Relaxed structures from a DFT study of Au on Ti's site in TiO2 (P42/mnm)

They can include metastable forms and reference structures, such as a clean host or a free molecule. Learned potentials proposed many of the starting structures, and made any amorphous part.

A periodic cell (AuO128Ti63, charge +1), relaxed in r2SCAN:
192
Lattice="-9.1927 -9.1927 0 9.1927 -9.1927 0 0 -9.1927 11.8124" pbc="T T T"
Au 0 -18.383 0
O -1.391 -15.198 0
Ti 0.012 -13.787 0.001
O -3.201 -12.394 0
O 1.4 -12.39 0.001
O -6.006 -10.584 0.002
O -1.398 -10.591 0.001
O 3.199 -10.592 0
Ti -4.591 -9.183 -0.001
Ti 0.001 -9.192 0
Ti 4.593 -9.2 0.001
O -7.793 -7.793 0.001
O -3.197 -7.792 0
O 1.4 -7.793 0
O 6.007 -7.8 -0.001
O -6.007 -6.008 0.001
O -1.399 -5.994 0
O 3.203 -5.99 0
Ti -4.593 -4.593 0
Ti -0.009 -4.596 0
Ti 4.597 -4.596 0
O -3.184 -3.183 0
O 1.393 -3.186 0.001
O -1.398 -1.398 -0.001
O -0.907 -17.477 1.528
Ti -2.321 -16.06 1.472
Ti 2.318 -16.073 1.513
O -3.698 -14.687 1.476
O 0.906 -14.685 1.481
O -5.494 -12.89 1.476
O -0.902 -12.893 1.475
O 3.7 -12.89 1.475
Ti -6.868 -11.512 1.472
Ti -2.296 -11.491 1.474
Ti 2.301 -11.491 1.479
Ti 6.882 -11.503 1.514
O -8.284 -10.1 1.528
O -3.7 -10.095 1.475
O 0.902 -10.093 1.472
O 5.494 -10.096 1.48
O -5.491 -8.288 1.48
O -0.9 -8.291 1.473
O 3.701 -8.289 1.475
Ti -2.297 -6.893 1.48
Ti 2.298 -6.893 1.472
O -3.697 -5.493 1.474
O 0.904 -5.492 1.474
O -0.903 -3.7 1.48
Ti 4.598 -13.788 2.95
O -3.201 -12.394 2.949
O -1.398 -10.591 2.949
Ti 0.002 -9.192 2.932
O 1.4 -7.793 2.948
O 3.202 -5.991 2.949
Ti 0.002 -18.38 3.035
O -3.192 -16.988 2.953
O 1.403 -16.984 2.964
O -1.396 -15.193 2.953
O 3.201 -15.186 2.961
Ti -4.598 -13.788 2.968
Ti 0.002 -13.789 2.953
O -7.796 -12.384 2.954
O 1.4 -12.39 2.953
O 5.996 -12.39 2.96
O -5.999 -10.588 2.954
O 3.199 -10.592 2.953
O 7.793 -10.593 2.963
Ti -4.594 -9.194 2.953
Ti 4.598 -9.19 2.954
O -3.197 -7.793 2.953
O -1.398 -5.995 2.953
Ti 0.003 -4.594 2.952
O 0.901 -19.284 4.45
O -0.9 -17.484 4.45
O 3.697 -17.484 4.431
Ti -2.306 -16.079 4.432
O -3.698 -14.687 4.43
O 0.902 -14.69 4.432
O 5.497 -14.686 4.427
O -5.496 -12.889 4.43
O -0.901 -12.889 4.429
O 3.7 -12.889 4.428
O 8.293 -12.888 4.432
Ti -6.888 -11.497 4.432
Ti -2.3 -11.494 4.418
Ti 2.303 -11.493 4.429
O -3.696 -10.094 4.429
O 0.902 -10.092 4.418
O 5.499 -10.093 4.431
O -0.898 -8.293 4.418
O 3.697 -8.291 4.429
Ti -2.3 -6.891 4.429
Ti 2.3 -6.891 4.417
O 0.902 -5.495 4.429
Ti 2.296 -16.091 4.454
Ti 6.902 -11.485 4.453
O -1.396 -19.782 5.917
O -3.198 -16.985 5.907
O 1.398 -16.987 5.917
O -5.993 -15.185 5.902
O -1.399 -15.187 5.908
O 3.202 -15.185 5.912
Ti -4.597 -13.789 5.917
Ti 0.001 -13.788 5.906
Ti 4.599 -13.788 5.895
O -7.793 -12.39 5.908
O -3.2 -12.392 5.902
O 1.401 -12.39 5.905
O 5.995 -12.391 5.912
O -5.994 -10.591 5.909
O -1.397 -10.589 5.896
O 3.199 -10.592 5.906
Ti -4.595 -9.192 5.906
Ti 0.002 -9.192 5.861
Ti 4.597 -9.192 5.906
O -3.197 -7.793 5.904
O 1.398 -7.795 5.896
O -1.398 -5.995 5.905
Ti 0.001 -4.596 5.906
Ti 0 -18.385 5.952
O -0.901 -22.081 7.384
Ti -2.299 -20.686 7.396
Ti 2.301 -20.686 7.384
O -3.696 -19.286 7.384
O 0.9 -19.284 7.395
O -5.497 -17.484 7.381
O -0.9 -17.485 7.395
O 3.698 -17.483 7.384
Ti -6.9 -16.091 7.36
Ti -2.301 -16.083 7.384
Ti 2.301 -16.083 7.396
Ti 6.89 -16.081 7.381
O -8.292 -14.689 7.381
O -3.698 -14.687 7.385
O 0.903 -14.687 7.384
O 5.497 -14.688 7.383
O -5.495 -12.891 7.385
O -0.9 -12.887 7.381
O 3.699 -12.889 7.383
Ti -2.294 -11.485 7.36
Ti 2.307 -11.499 7.381
O -3.695 -10.092 7.381
O 0.902 -10.093 7.364
O -0.899 -8.293 7.363
O -7.792 -16.984 8.849
Ti 4.6 -13.789 8.845
O -1.401 -10.593 8.849
Ti 0.003 -9.194 8.779
Ti -0.002 -22.983 8.86
O -3.2 -21.586 8.864
O 1.4 -21.582 8.86
O -1.398 -19.784 8.865
O 3.198 -19.784 8.861
Ti -4.596 -18.386 8.859
Ti -0.001 -18.385 8.881
Ti 4.596 -18.383 8.859
O -3.197 -16.985 8.86
O 1.399 -16.986 8.864
O 6.001 -16.988 8.859
O -5.994 -15.187 8.852
O -1.398 -15.187 8.86
O 3.203 -15.183 8.864
O 7.797 -15.192 8.859
Ti -4.596 -13.788 8.863
Ti 0 -13.787 8.86
O -3.2 -12.391 8.852
O 1.398 -12.384 8.86
O 3.193 -10.589 8.86
O 0.905 -23.877 10.333
O -0.902 -22.085 10.339
O 3.699 -22.084 10.338
Ti -2.296 -20.684 10.342
Ti 2.299 -20.684 10.334
O -3.7 -19.288 10.338
O 0.901 -19.285 10.34
O 5.493 -19.289 10.332
O -5.492 -17.48 10.333
O -0.901 -17.484 10.341
O 3.701 -17.482 10.338
O 8.286 -17.477 10.284
Ti -6.879 -16.072 10.3
Ti -2.299 -16.085 10.334
Ti 2.298 -16.085 10.34
Ti 6.871 -16.065 10.342
O -3.698 -14.686 10.338
O 0.903 -14.684 10.338
O 5.496 -14.687 10.337
O -0.904 -12.891 10.332
O 3.7 -12.89 10.337
Ti -2.315 -11.502 10.3
Ti 2.323 -11.516 10.342
O 0.908 -10.1 10.286

A periodic cell (AuO128Ti63, charge -3), relaxed in r2SCAN:
192
Lattice="-9.1927 -9.1927 0 9.1927 -9.1927 0 0 -9.1927 11.8124" pbc="T T T"
O 3.23 -15.153 0
Ti 0.002 -13.788 -0.001
O -3.197 -12.388 -0.001
O 1.401 -12.395 -0.001
O -6.001 -10.582 -0.001
O -1.398 -10.59 -0.001
O 3.205 -10.593 -0.001
Au -9.192 -9.192 0.001
Ti -4.603 -9.185 0.001
Ti 0 -9.192 -0.001
O -3.205 -7.79 -0.001
O 1.398 -7.793 0
O 6 -7.801 -0.001
O -7.71 -7.711 0
O -1.401 -5.988 -0.001
O 3.197 -5.995 0
Ti -4.596 -4.595 -0.001
Ti -0.002 -4.593 -0.001
Ti 4.596 -4.595 -0.001
O -3.23 -3.23 -0.001
O 1.391 -3.191 0
Ti -2.295 -16.087 1.472
Ti 2.3 -16.082 1.456
O -3.709 -14.673 1.485
O 0.891 -14.684 1.488
O -5.483 -12.901 1.485
O -0.9 -12.882 1.468
O 3.693 -12.885 1.482
Ti -6.893 -11.489 1.476
Ti -2.3 -11.491 1.479
Ti 2.303 -11.493 1.484
Ti 6.895 -11.492 1.456
O -3.691 -10.092 1.468
O 0.901 -10.092 1.47
O 5.492 -10.081 1.489
O -5.493 -8.3 1.489
O -0.901 -8.291 1.471
O 3.691 -8.292 1.467
Ti -2.302 -6.891 1.479
Ti 2.3 -6.893 1.479
O -3.693 -5.498 1.482
O 0.9 -5.5 1.468
O -0.892 -3.698 1.487
O -1.022 -17.361 1.777
O -8.169 -10.215 1.778
Ti 0.005 -18.384 2.94
O 1.397 -12.387 2.948
O -1.397 -10.59 2.947
O 3.197 -10.588 2.949
O -3.196 -7.796 2.948
O 1.398 -7.793 2.947
O -1.396 -5.995 2.948
O 1.407 -16.976 2.967
O -3.277 -16.939 3.002
O 3.21 -15.173 2.974
O -1.443 -15.106 3.002
Ti -4.594 -13.79 2.95
Ti -0.018 -13.797 2.957
Ti 4.597 -13.788 2.957
O -7.748 -12.468 3.002
O -3.193 -12.386 2.958
O 5.983 -12.401 2.973
O -5.915 -10.636 3.002
O 7.786 -10.598 2.967
Ti -4.607 -9.22 2.957
Ti 0.001 -9.192 2.957
Ti 4.613 -9.159 2.956
O 3.195 -5.998 2.958
Ti 0.018 -4.588 2.958
O 3.696 -17.492 4.428
Ti -2.284 -16.086 4.436
Ti 2.302 -16.085 4.409
O -3.703 -14.68 4.448
O 0.893 -14.688 4.428
O 5.498 -14.69 4.427
O -5.489 -12.895 4.449
O -0.887 -12.865 4.441
O 3.694 -12.885 4.427
O 8.3 -12.887 4.428
Ti -6.901 -11.492 4.435
Ti -2.293 -11.488 4.444
Ti 2.308 -11.487 4.42
Ti 6.891 -11.488 4.407
O -3.674 -10.08 4.441
O 0.903 -10.094 4.412
O 5.497 -10.083 4.428
O -0.902 -8.29 4.411
O 3.674 -8.304 4.442
Ti -2.306 -6.894 4.419
Ti 2.297 -6.897 4.445
O 0.888 -5.517 4.441
O 0.912 -19.295 4.489
O -0.911 -17.47 4.489
O -1.399 -19.783 5.906
Ti 0.001 -18.385 5.9
O -3.212 -16.977 5.917
O 1.399 -16.984 5.906
O 5.981 -16.978 5.893
O -5.996 -15.187 5.905
O -1.407 -15.172 5.918
O 3.196 -15.188 5.906
O 7.786 -15.173 5.893
Ti -4.595 -13.789 5.896
Ti 0 -13.788 5.905
Ti 4.595 -13.786 5.915
O -7.786 -12.403 5.918
O -3.196 -12.388 5.905
O 1.406 -12.403 5.893
O 5.996 -12.389 5.906
O -5.981 -10.598 5.919
O -1.399 -10.591 5.905
O 3.211 -10.599 5.894
Ti -4.598 -9.194 5.906
Ti 0 -9.191 5.91
Ti 4.596 -9.193 5.906
O 1.399 -7.793 5.905
Ti 0 -4.595 5.905
O 0.911 -10.105 7.322
O -0.912 -8.281 7.323
O -0.888 -22.059 7.37
Ti -2.297 -20.679 7.365
Ti 2.305 -20.684 7.39
O -3.675 -19.272 7.37
O 0.902 -19.286 7.4
O -5.497 -17.492 7.384
O -0.903 -17.482 7.4
O 3.675 -17.496 7.371
Ti -6.89 -16.088 7.404
Ti -2.309 -16.089 7.388
Ti 2.293 -16.088 7.366
Ti 6.897 -16.084 7.371
O -8.3 -14.689 7.383
O -3.694 -14.691 7.385
O 0.887 -14.71 7.37
O 5.489 -14.681 7.363
O -5.499 -12.885 7.385
O -0.893 -12.888 7.383
O 3.703 -12.895 7.363
Ti -2.302 -11.491 7.402
Ti 2.284 -11.492 7.373
O -3.695 -10.084 7.383
O -7.786 -16.978 8.844
O 5.916 -16.94 8.81
O -5.982 -15.175 8.839
O 7.748 -15.108 8.81
O 1.443 -12.469 8.81
O -3.209 -12.403 8.837
O -1.407 -10.6 8.844
O 3.276 -10.636 8.81
Ti -0.021 -22.989 8.852
O -3.195 -21.578 8.853
O 1.396 -21.581 8.863
O -1.398 -19.783 8.864
O 3.196 -19.78 8.863
Ti -4.613 -18.415 8.856
Ti -0.001 -18.384 8.854
Ti 4.607 -18.358 8.855
O -3.197 -16.988 8.862
O 1.397 -16.986 8.864
O -1.396 -15.188 8.863
O 3.193 -15.19 8.853
Ti -4.597 -13.788 8.853
Ti 0.016 -13.782 8.853
Ti 4.594 -13.786 8.862
Ti -0.005 -9.191 8.868
O 8.17 -17.362 10.035
O 1.02 -10.213 10.036
O 0.892 -23.878 10.324
O -0.9 -22.075 10.344
O 3.693 -22.078 10.329
Ti -2.3 -20.683 10.331
Ti 2.301 -20.686 10.33
O -3.691 -19.284 10.345
O 0.901 -19.284 10.34
O 5.494 -19.276 10.322
O -5.492 -17.494 10.323
O -0.901 -17.484 10.341
O 3.691 -17.484 10.343
Ti -2.303 -16.083 10.327
Ti 2.299 -16.085 10.331
Ti 6.895 -16.088 10.331
O -3.693 -14.691 10.329
O 0.9 -14.693 10.343
O 5.482 -14.673 10.327
O -0.891 -12.892 10.323
O 3.709 -12.902 10.327
Ti 2.293 -11.487 10.333
Ti -6.897 -16.082 10.354
Ti -2.299 -11.494 10.354
O -1.391 -24.384 11.811
O 7.71 -19.865 11.811
Ti 4.602 -18.392 11.811

A periodic cell (AuO128Ti63, charge -2, atomic moments summing to 1 μB), relaxed in r2SCAN:
192
Lattice="-9.1927 -9.1927 0 9.1927 -9.1927 0 0 -9.1927 11.8124" pbc="T T T"
O -3.196 -12.391 0
O 1.402 -12.398 -0.001
O -6.005 -10.583 0.009
O -1.397 -10.592 0.001
O 3.205 -10.595 -0.001
Ti -4.598 -9.186 0.004
Ti 0.002 -9.194 0
O -3.202 -7.793 0.002
O 1.4 -7.795 0
O -7.728 -7.732 0.001
O -5.974 -5.976 0.001
O -1.399 -5.99 0.002
O 3.199 -5.996 0.001
Ti -4.595 -4.598 0
Ti -0.003 -4.595 0.002
Ti 4.597 -4.597 0
O -3.215 -3.219 0
O 1.391 -3.186 0.009
O -1.462 -1.463 0
Au 0.001 -0.001 0.001
Ti -2.279 -16.105 1.472
Ti 2.306 -16.085 1.476
O -3.69 -14.695 1.476
O 0.9 -14.686 1.482
O -5.47 -12.917 1.49
O -0.901 -12.894 1.471
O 3.695 -12.887 1.48
Ti -6.873 -11.508 1.484
Ti -2.296 -11.495 1.478
Ti 2.301 -11.494 1.475
Ti 6.899 -11.5 1.473
O -3.687 -10.094 1.468
O 0.902 -10.094 1.471
O 5.493 -10.093 1.481
O -5.495 -8.307 1.493
O -0.899 -8.293 1.472
O 3.702 -8.292 1.47
Ti -2.299 -6.892 1.49
Ti 2.305 -6.898 1.479
O -3.694 -5.498 1.481
O 0.903 -5.505 1.467
O -0.885 -3.696 1.492
O -0.946 -17.44 1.638
O -8.137 -10.249 1.843
O 1.396 -12.39 2.948
O -1.393 -10.596 2.948
O 3.198 -10.589 2.948
O -3.197 -7.795 2.95
O 1.403 -7.798 2.948
O -1.396 -5.995 2.95
Ti 0.026 -18.412 2.96
O -3.22 -16.976 2.973
O 1.406 -16.976 2.964
O -1.409 -15.165 2.973
O 3.208 -15.181 2.968
Ti -4.578 -13.807 2.953
Ti -0.006 -13.797 2.956
Ti 4.597 -13.787 2.957
O -7.727 -12.494 3.013
O -3.19 -12.393 2.957
O 5.989 -12.4 2.967
O -5.89 -10.657 3.013
O 7.783 -10.598 2.964
Ti -4.602 -9.225 2.96
Ti 0 -9.192 2.955
Ti 4.607 -9.188 2.954
O 3.201 -6.002 2.957
Ti 0.036 -4.592 2.959
O 3.692 -17.499 4.428
Ti -2.283 -16.101 4.434
Ti 2.302 -16.091 4.424
O -3.685 -14.699 4.443
O 0.899 -14.688 4.43
O 5.493 -14.685 4.428
O -5.472 -12.911 4.449
O -0.894 -12.885 4.433
O 3.69 -12.882 4.425
O 8.306 -12.884 4.427
Ti -6.881 -11.504 4.442
Ti -2.293 -11.491 4.437
Ti 2.299 -11.491 4.425
Ti 6.899 -11.495 4.423
O -3.665 -10.08 4.446
O 0.902 -10.094 4.41
O 5.496 -10.093 4.43
O -0.902 -8.29 4.414
O 3.693 -8.299 4.433
Ti -2.302 -6.892 4.422
Ti 2.301 -6.9 4.438
O 0.887 -5.527 4.445
O 0.921 -19.305 4.503
O -0.897 -17.486 4.472
O -1.405 -19.78 5.909
Ti 0 -18.386 5.907
O -3.199 -16.989 5.915
O 1.395 -16.98 5.909
O 5.974 -16.971 5.891
O -5.992 -15.192 5.906
O -1.395 -15.186 5.916
O 3.195 -15.187 5.907
O 7.778 -15.166 5.892
Ti -4.589 -13.795 5.902
Ti 0.001 -13.79 5.906
Ti 4.592 -13.785 5.911
O -7.775 -12.414 5.921
O -3.192 -12.393 5.906
O 1.399 -12.394 5.897
O 5.995 -12.388 5.907
O -5.971 -10.609 5.922
O -1.391 -10.6 5.904
O 3.202 -10.591 5.898
Ti -4.594 -9.194 5.907
Ti 0.003 -9.195 5.906
Ti 4.598 -9.194 5.906
O 1.408 -7.8 5.904
Ti 0.001 -4.597 5.907
O 0.901 -10.094 7.341
O -0.918 -8.275 7.311
O -0.884 -22.053 7.368
Ti -2.297 -20.681 7.376
Ti 2.305 -20.688 7.391
O -3.69 -19.282 7.38
O 0.905 -19.29 7.399
O -5.492 -17.488 7.383
O -0.899 -17.486 7.403
O 3.668 -17.5 7.368
Ti -6.895 -16.086 7.391
Ti -2.296 -16.089 7.389
Ti 2.296 -16.089 7.377
Ti 6.884 -16.075 7.371
O -8.303 -14.696 7.386
O -3.687 -14.698 7.389
O 0.897 -14.695 7.38
O 5.475 -14.669 7.364
O -5.49 -12.895 7.385
O -0.897 -12.892 7.383
O 3.688 -12.881 7.37
Ti -2.299 -11.489 7.39
Ti 2.286 -11.479 7.38
O -3.689 -10.082 7.385
O -7.78 -16.983 8.85
O 5.893 -16.923 8.801
O -5.986 -15.18 8.847
O 7.73 -15.086 8.8
O -3.205 -12.4 8.845
O 1.412 -12.415 8.841
O -1.402 -10.604 8.85
O 3.223 -10.604 8.84
Ti -0.03 -22.989 8.854
O -3.198 -21.578 8.856
O 1.399 -21.585 8.864
O -1.4 -19.782 8.866
O 3.2 -19.785 8.864
Ti -4.603 -18.393 8.858
Ti 0.003 -18.388 8.858
Ti 4.604 -18.354 8.854
O -3.195 -16.992 8.865
O 1.396 -16.985 8.866
O -1.393 -15.19 8.866
O 3.193 -15.187 8.856
Ti -4.594 -13.793 8.856
Ti 0.008 -13.783 8.857
Ti 4.581 -13.773 8.861
Ti -0.024 -9.168 8.853
O 8.14 -17.331 9.97
O 0.948 -10.14 10.176
O 0.889 -23.884 10.321
O -0.899 -22.075 10.346
O 3.698 -22.083 10.332
Ti -2.301 -20.683 10.335
Ti 2.303 -20.688 10.324
O -3.699 -19.288 10.343
O 0.902 -19.287 10.341
O 5.498 -19.274 10.32
O -5.49 -17.487 10.332
O -0.899 -17.486 10.342
O 3.689 -17.486 10.345
Ti -6.894 -16.083 10.341
Ti -2.298 -16.087 10.339
Ti 2.299 -16.085 10.336
Ti 6.876 -16.072 10.329
O -3.692 -14.693 10.334
O 0.904 -14.686 10.343
O 5.473 -14.663 10.323
O -0.897 -12.895 10.332
O 3.693 -12.885 10.337
Ti -2.303 -11.495 10.338
Ti 2.281 -11.474 10.341
O -1.388 -24.394 11.805
Ti 0.006 -22.985 11.811
Ti 4.602 -18.395 11.809
O 6.008 -16.997 11.804

A periodic cell (AuO128Ti63, atomic moments summing to 0.9 μB), relaxed in r2SCAN:
192
Lattice="-9.1927 -9.1927 0 9.1927 -9.1927 0 0 -9.1927 11.8124" pbc="T T T"
O -1.389 -15.199 -0.001
Ti 0.008 -13.788 0
O -3.202 -12.396 0
O 1.399 -12.391 0
O -6.007 -10.582 0.002
O -1.399 -10.593 0
O 3.196 -10.593 0
Au -9.191 -9.193 0.002
Ti -4.593 -9.185 -0.001
Ti 0 -9.194 0
Ti 4.592 -9.203 0
O -3.197 -7.794 0
O 1.398 -7.794 -0.001
O -7.714 -7.717 0.001
O -5.973 -5.973 0.001
O -1.4 -5.997 -0.001
O 3.201 -5.992 0
Ti -4.597 -4.597 0
Ti -0.009 -4.599 0
Ti 4.596 -4.598 0
O 1.388 -3.189 0
O -0.918 -17.47 1.546
Ti -2.317 -16.068 1.471
Ti 2.317 -16.072 1.488
O -3.699 -14.688 1.476
O 0.906 -14.677 1.482
O -5.496 -12.891 1.476
O -0.904 -12.893 1.474
O 3.694 -12.888 1.484
Ti -6.873 -11.51 1.475
Ti -2.299 -11.493 1.476
Ti 2.3 -11.495 1.479
Ti 6.875 -11.511 1.486
O -8.278 -10.111 1.547
O -3.699 -10.097 1.474
O 0.901 -10.094 1.473
O 5.482 -10.1 1.482
O -5.483 -8.287 1.482
O -0.901 -8.293 1.473
O 3.698 -8.29 1.473
Ti -2.3 -6.892 1.478
Ti 2.298 -6.894 1.475
O -3.694 -5.499 1.484
O 0.903 -5.495 1.474
O -0.906 -3.711 1.482
O -1.399 -10.593 2.949
Ti 0 -9.193 2.942
O 1.399 -7.793 2.949
Ti -0.001 -18.386 3.003
O -3.197 -16.987 2.954
O 1.402 -16.984 2.96
O -1.4 -15.19 2.954
O 3.207 -15.179 2.979
Ti -4.597 -13.791 2.966
Ti -0.001 -13.79 2.953
Ti 4.596 -13.79 2.955
O -7.795 -12.39 2.956
O -3.201 -12.394 2.951
O 1.395 -12.389 2.955
O 5.986 -12.401 2.977
O -5.997 -10.592 2.954
O 3.195 -10.59 2.955
O 7.788 -10.598 2.959
Ti -4.594 -9.194 2.953
Ti 4.595 -9.192 2.954
O -3.196 -7.797 2.954
O -1.396 -5.998 2.955
O 3.2 -5.993 2.951
Ti 0.001 -4.598 2.953
O 3.696 -17.489 4.43
Ti -2.301 -16.086 4.431
Ti 2.295 -16.091 4.436
O -3.697 -14.689 4.429
O 0.898 -14.69 4.43
O 5.498 -14.692 4.435
O -5.497 -12.89 4.429
O -0.901 -12.889 4.431
O 3.694 -12.889 4.435
O 8.295 -12.89 4.43
Ti -6.893 -11.494 4.433
Ti -2.299 -11.493 4.429
Ti 2.3 -11.494 4.43
Ti 6.898 -11.488 4.434
O -3.695 -10.094 4.43
O 0.9 -10.093 4.419
O 5.496 -10.091 4.43
O -0.9 -8.294 4.42
O 3.694 -8.293 4.431
Ti -2.3 -6.894 4.429
Ti 2.299 -6.893 4.429
O 0.9 -5.499 4.431
O 0.9 -19.289 4.45
O -0.904 -17.485 4.45
O -1.398 -19.783 5.914
Ti -0.002 -18.386 5.929
O -3.199 -16.987 5.905
O 1.396 -16.989 5.914
O -5.994 -15.187 5.902
O -1.399 -15.188 5.906
O 3.199 -15.188 5.911
Ti -4.598 -13.79 5.912
Ti 0 -13.79 5.906
Ti 4.597 -13.79 5.901
O -7.794 -12.392 5.906
O -3.2 -12.392 5.902
O 1.398 -12.392 5.906
O 5.993 -12.393 5.91
O -5.995 -10.592 5.906
O -1.397 -10.591 5.898
O 3.198 -10.593 5.907
Ti -4.597 -9.194 5.906
Ti 0.001 -9.193 5.883
Ti 4.596 -9.194 5.906
O -3.199 -7.795 5.905
O 1.397 -7.796 5.898
O -1.399 -5.995 5.906
Ti 0 -4.597 5.906
O -0.901 -22.081 7.381
Ti -2.3 -20.686 7.383
Ti 2.299 -20.686 7.383
O -3.695 -19.287 7.382
O 0.899 -19.286 7.392
O -5.497 -17.489 7.382
O -0.901 -17.487 7.393
O 3.694 -17.486 7.382
Ti -6.898 -16.092 7.378
Ti -2.301 -16.086 7.382
Ti 2.299 -16.087 7.384
Ti 6.892 -16.086 7.379
O -8.296 -14.69 7.382
O -3.695 -14.691 7.377
O 0.9 -14.691 7.382
O 5.496 -14.69 7.383
O -5.499 -12.888 7.377
O -0.898 -12.89 7.382
O 3.697 -12.891 7.383
Ti -2.295 -11.488 7.377
Ti 2.301 -11.494 7.381
O -3.697 -10.091 7.382
O 0.903 -10.095 7.361
O -0.901 -8.291 7.361
O -5.986 -15.179 8.835
Ti 4.596 -13.789 8.847
O -3.208 -12.401 8.833
Ti 0.002 -9.193 8.809
Ti -0.002 -22.982 8.858
O -3.201 -21.587 8.861
O 1.395 -21.581 8.857
O -1.4 -19.787 8.863
O 3.195 -19.783 8.858
Ti -4.596 -18.388 8.858
Ti -0.001 -18.387 8.871
Ti 4.594 -18.386 8.859
O -7.789 -16.982 8.853
O -3.196 -16.99 8.856
O 1.398 -16.987 8.863
O 5.997 -16.988 8.858
O -1.396 -15.191 8.857
O 3.201 -15.186 8.861
O 7.794 -15.19 8.857
Ti -4.597 -13.79 8.857
Ti 0 -13.791 8.859
O 1.399 -12.39 8.858
O -1.403 -10.596 8.852
O 3.196 -10.593 8.858
O 0.906 -23.869 10.33
O -0.904 -22.085 10.338
O 3.693 -22.081 10.328
Ti -2.299 -20.686 10.337
Ti 2.3 -20.688 10.334
O -3.699 -19.29 10.339
O 0.9 -19.287 10.339
O 5.482 -19.293 10.33
O -5.483 -17.48 10.33
O -0.902 -17.486 10.339
O 3.698 -17.483 10.339
O 8.278 -17.47 10.265
Ti -6.876 -16.069 10.327
Ti -2.301 -16.085 10.333
Ti 2.298 -16.087 10.336
Ti 6.873 -16.069 10.336
O -3.695 -14.692 10.328
O 0.903 -14.687 10.338
O 5.495 -14.688 10.336
O -0.906 -12.903 10.33
O 3.698 -12.892 10.336
Ti -2.318 -11.509 10.324
Ti 2.316 -11.513 10.341
O 0.916 -10.11 10.266
O 6.006 -16.998 11.81
O -3.221 -12.415 11.811
O -1.479 -10.67 11.811

A periodic cell (AuO52Ti25, charge -3), relaxed in r2SCAN:
78
Lattice="9.1927 0 -2.9531 0 4.5963 -8.8593 4.5963 9.1927 0" pbc="T T T"
Ti 6.888 6.78 -10.328
O 10.04 8.258 -10.314
O 8.301 10.078 -10.331
Ti 11.276 11.332 -10.293
O 8.207 5.556 -10.171
O 9.954 12.825 -10.248
Ti 9.102 4.536 -8.954
O 1.418 6.029 -8.857
O 3.172 7.805 -8.851
O 6.017 10.523 -8.85
Ti 4.534 4.637 -8.84
O 5.895 6.005 -8.821
O 10.553 5.989 -8.827
O 7.716 7.815 -8.824
Ti 4.581 9.129 -8.821
Ti 9.154 9.092 -8.828
O 10.506 10.538 -8.768
O 7.75 12.366 -8.797
O 12.303 12.37 -8.846
O 5.442 3.714 -7.381
O 8.251 5.511 -7.361
Ti 2.189 6.825 -7.402
O 5.447 8.284 -7.355
O 10.045 8.265 -7.353
O 8.245 10.041 -7.364
O 3.653 10.104 -7.371
O 12.855 10.109 -7.39
O 3.634 5.479 -7.334
Ti 6.886 6.889 -7.337
Ti 6.877 11.464 -7.326
Ti 11.494 11.538 -7.346
O 0.942 3.58 -7.167
O 3.229 3.149 -5.871
O 7.708 3.267 -5.939
Ti 4.578 4.56 -5.883
Ti 9.199 4.649 -5.938
O 5.958 5.98 -5.893
O 10.557 6.003 -5.869
O 3.151 7.797 -5.88
O 7.75 7.776 -5.89
Ti 4.509 9.198 -5.87
Ti 9.172 9.247 -5.884
O 10.477 10.641 -5.911
O 5.996 10.539 -5.843
O 12.785 10.249 -4.676
O 5.468 8.271 -4.456
O 10.091 8.313 -4.466
Ti 2.236 2.315 -4.388
Ti 6.901 2.256 -4.407
O 0.877 3.708 -4.401
O 5.458 3.728 -4.399
O 10.039 3.67 -4.434
O 8.228 5.44 -4.43
O 3.653 5.492 -4.414
Ti 2.281 6.854 -4.435
Ti 6.814 6.904 -4.402
Ti 11.549 6.963 -4.394
O 8.254 10.06 -4.377
O 1.338 1.478 -2.977
Ti 9.116 4.565 -3.005
O 10.523 5.913 -2.964
O 7.935 7.655 -3.042
O 3.187 7.796 -2.987
Ti 9.155 9.115 -2.951
O 5.974 1.355 -2.94
O 3.184 3.215 -2.935
O 7.738 3.183 -2.917
Ti 4.566 4.56 -2.921
O 5.964 5.987 -2.919
Ti 4.593 9.188 -2.892
O 11.993 7.831 -2.769
O 6.003 8.444 -1.845
O 3.655 0.882 -1.499
O 5.439 3.69 -1.457
Ti 2.232 2.267 -1.425
O 3.672 5.534 -1.432
Ti 6.95 6.836 -1.436
Au 4.629 8.332 -0.408
